Crystal record: TiV3Ru2Si4 (Amm2)

This crystal was modelled from Ti2RuSi2 (P4/mbm) by replacing 75% of the Ti by V in an ordered pattern.

Method
The geometry is from r2SCAN (VASP, 500 eV cutoff) under symmetry constraints. Values from PBEsol (GPAW) and the machine-learned potential PET-OMat-S follow a separate relaxation.

Computing times, on virtual CPUs of a shared Intel Xeon server
Method | k-points | One run
r2SCAN (VASP) | 5×5×8 | not given
r2SCAN (GPAW) | 5×5×8 | 2.4 min on 8 CPUs
PBEsol (GPAW) | 5×5×8 | 1.7 min on 4 CPUs
PET-OMat-S | n/a | under 1 s on 1 CPU
One run is the wall time to compute the 10-atom cell from scratch, at fixed geometry with those k-points, plus any analysis of its bands, orbitals and charges, which differs between methods.

The density of states is a broadened average over interpolated bands, and can be 20% or more from the value at the Fermi level itself.

Structure
The crystal is orthorhombic (Amm2). Its primitive cell in extended XYZ format, in Å:
10
Lattice="6.1205 0 0.048 -0.048 0 -6.1205 0 3.6204 0" pbc="T T T"
Si 2.124 1.81 -5.278
Si 3.879 1.81 -0.864
Si 0.84 1.81 -2.197
Si 5.291 1.81 -3.818
V 0.966 0 -4.016
V 5.141 0 -2.023
V 2.048 0 -0.988
Ti 4.034 0 -5.075
Ru 6.039 1.81 -6.072
Ru 3.037 1.81 -3.069

Properties
Property | r2SCAN | PBEsol | PET-OMat-S
Formation energy (eV/atom) | −0.557 | −0.564 | −0.540
Volume per atom (Å³) | 13.56 | 13.46 | 13.90
Bulk modulus (GPa) | n/a | n/a | 176
Density of states within 0.4 eV of E_F (states/eV per atom) | 0.87 | 0.99 | n/a

It has no band gap in r2SCAN, and the states at the Fermi level are mainly V d and Ru d.

Stability
At 0 K, PET-OMat-S finds no imaginary vibration in a supercell of 80 atoms.